Relaxed structures: PtNi7

Biaxial strain was applied to PtNi7 in the (001) plane. Positive strain is tensile. The atoms and the rest of the lattice relaxed, so that the only stress is the imposed one.

PtNi7 (Cmmm), +0.8% biaxial strain in the (001) plane, spin-polarized, relaxed in PBEsol (VASP):
{"group": "Cmmm", "cell": {"a": 5.048, "b": 10.076, "c": 3.493}, "sites": [["Ni", "2d", 0, 0, 0.5], ["Ni", "4j", 0, 0.2481, 0.5], ["Ni", "8p", 0.2428, 0.1287, 0], ["Pt", "2c", 0, 0.5, 0.5]]}

PtNi7 (Cmmm), +1.6% biaxial strain in the (001) plane, spin-polarized, relaxed in PBEsol (VASP):
{"group": "Cmmm", "cell": {"a": 5.088, "b": 10.156, "c": 3.457}, "sites": [["Ni", "2d", 0, 0, 0.5], ["Ni", "4j", 0, 0.2487, 0.5], ["Ni", "8p", 0.2421, 0.1289, 0], ["Pt", "2c", 0, 0.5, 0.5]]}

PtNi7 (Cmmm), +2.4% biaxial strain in the (001) plane, spin-polarized, relaxed in PBEsol (VASP):
{"group": "Cmmm", "cell": {"a": 5.128, "b": 10.236, "c": 3.42}, "sites": [["Ni", "2d", 0, 0, 0.5], ["Ni", "4j", 0, 0.2494, 0.5], ["Ni", "8p", 0.2414, 0.1291, 0], ["Pt", "2c", 0, 0.5, 0.5]]}

PtNi7 (Cmmm), +2.4% biaxial strain in the (001) plane, other dimensions held, spin-polarized, relaxed in PBEsol (VASP):
{"group": "Cmmm", "cell": {"a": 5.128, "b": 10.236, "c": 3.527}, "sites": [["Ni", "2d", 0, 0, 0.5], ["Ni", "4j", 0, 0.2485, 0.5], ["Ni", "8p", 0.2428, 0.1286, 0], ["Pt", "2c", 0, 0.5, 0.5]]}
